HfTiSnS6 (Cm)

This crystal was derived from HfVSnS6 (Cm; itself made from SnS2 by substitution) by replacing V by Nb, then replacing Nb by Ti.

VASP relaxed the cell in r2SCAN+D3(BJ), with PBE PAW potentials (S, Ti_sv, Sn_d, Hf_pv), a 450 eV cutoff, Gaussian smearing of 0.1 eV. That geometry also served for the hybrid HSE06+D3(BJ) (VASP) and TM (VASP). A copy was also relaxed with rev-vdW-DF2 (VASP).

Computing times, on virtual CPUs of a shared Intel Xeon server
Method | k-points | One run
r2SCAN+D3(BJ) (VASP) | 8×8×4 | not given
r2SCAN+D3(BJ) (GPAW) | 8×8×4 | 11 min on 8 CPUs
rev-vdW-DF2 (VASP) | 8×8×4 | not given
r2SCAN+rVV10 (VASP) | 8×8×4 | not given
TM (VASP) | 8×8×4 | not given
HSE06+D3(BJ) (VASP) | 8×8×4 | not given
One run is the wall time to compute the 9-atom cell from scratch, at fixed geometry with those k-points, plus any analysis of its bands, orbitals and charges, which differs between methods. HSE06+D3(BJ) (VASP) takes its exact exchange from every second k-point along each axis.

The formation energy's elemental references include the S8 molecule. TM is Tao and Mo's meta-GGA, which comes from an expansion of the density matrix. TM typically makes a semiconductor's gap 1.0 eV too narrow.

The crystal is monoclinic (Cm). Its primitive cell in POSCAR format:
HfTiSnS6
1.0
0 -3.5632 0
-6.6558 1.7816 -0.1365
2.3545 0 -8.1573
S Ti Sn Hf
6 1 1 1
Direct
0.1892 0.3784 0.1334
0.8041 0.6082 0.8429
0.8653 0.7306 0.4831
0.4679 0.9359 0.1966
0.5228 0.0455 0.8067
0.1496 0.2993 0.5358
0.3436 0.6872 0.6659
0.6687 0.3374 0.3353
0.9888 0.9776 0.0003

Hf has 6 S at 2.48 to 2.62 Å; Ti has 6 S at 2.38 to 2.53 Å; Sn has 6 S at 2.52 to 2.63 Å.

Method | Band gap (eV) | Formation energy (eV/atom) | Volume per atom (Å³) | Harmonic-mean hole mass (m_e)
r2SCAN+D3(BJ) | 0.81 | −1.306 | 21.62 | 0.92
HSE06+D3(BJ) | 1.36 | n/a | n/a | n/a
rev-vdW-DF2 | 0.46 | −1.192 | 21.55 | 0.75
TM | 0.65 | n/a | n/a | 0.92

In r2SCAN+D3(BJ) the gap is indirect; the valence edge is mainly S p.